Relaxed structures: Ti2Ni

In Ti2Ni, one Ni atom in 8 was replaced by Nb or Ir. All runs used one cell of 24 atoms, in which the atoms and the lattice relaxed.

Nb substituting for Ni in Ti2Ni (Fd-3m), 1 in 8, relaxed in r2SCAN (VASP):
{"group": "R3m", "cell": {"a": 7.988, "c": 19.92}, "sites": [["Nb", "3a", 0, 0, 0.1739], ["Ni", "3a", 0, 0, 0.6081], ["Ni", "9b", 0.0896, 0.5448, 0.127], ["Ni", "9b", 0.207, 0.4139, 0.9431], ["Ti", "3a", 0, 0, 0.3654], ["Ti", "9b", 0.0766, 0.5383, 0.4799], ["Ti", "9b", 0.0895, 0.5447, 0.7324], ["Ti", "9b", 0.1915, 0.3829, 0.2058], ["Ti", "9b", 0.2052, 0.4105, 0.3557], ["Ti", "9b", 0.2106, 0.4212, 0.6069]]}

Nb substituting for Ni in Ti2Ni (Fd-3m), 1 in 8, relaxed in PBEsol (VASP):
{"group": "R3m", "cell": {"a": 7.888, "c": 19.839}, "sites": [["Nb", "3a", 0, 0, 0.1711], ["Ni", "3a", 0, 0, 0.6082], ["Ni", "9b", 0.0969, 0.5484, 0.1277], ["Ni", "9b", 0.2101, 0.4201, 0.9424], ["Ti", "3a", 0, 0, 0.3653], ["Ti", "9b", 0.0781, 0.539, 0.4803], ["Ti", "9b", 0.088, 0.544, 0.7308], ["Ti", "9b", 0.189, 0.3781, 0.2073], ["Ti", "9b", 0.2051, 0.4103, 0.3567], ["Ti", "9b", 0.2101, 0.4202, 0.6066]]}

Ir substituting for Ni in Ti2Ni (Fd-3m), 1 in 8, relaxed in r2SCAN (VASP):
{"group": "R3m", "cell": {"a": 7.992, "c": 19.531}, "sites": [["Ir", "3a", 0, 0, 0.8371], ["Ni", "3a", 0, 0, 0.3987], ["Ni", "9b", 0.0839, 0.542, 0.3913], ["Ni", "9b", 0.2132, 0.4263, 0.2021], ["Ti", "3a", 0, 0, 0.6346], ["Ti", "9b", 0.0247, 0.5123, 0.1248], ["Ti", "9b", 0.0828, 0.5414, 0.9758], ["Ti", "9b", 0.0857, 0.5428, 0.7271], ["Ti", "9b", 0.207, 0.4141, 0.8517], ["Ti", "9b", 0.208, 0.416, 0.6037]]}

Ir substituting for Ni in Ti2Ni (Fd-3m), 1 in 8, relaxed in PBEsol (VASP):
{"group": "R3m", "cell": {"a": 7.893, "c": 19.468}, "sites": [["Ir", "3a", 0, 0, 0.1647], ["Ni", "3a", 0, 0, 0.6014], ["Ni", "9b", 0.0962, 0.5481, 0.1321], ["Ni", "9b", 0.2159, 0.4317, 0.9415], ["Ti", "3a", 0, 0, 0.3694], ["Ti", "9b", 0.0774, 0.5387, 0.4816], ["Ti", "9b", 0.0816, 0.5408, 0.7283], ["Ti", "9b", 0.1791, 0.3581, 0.2088], ["Ti", "9b", 0.2072, 0.4143, 0.3572], ["Ti", "9b", 0.2092, 0.4185, 0.6053]]}
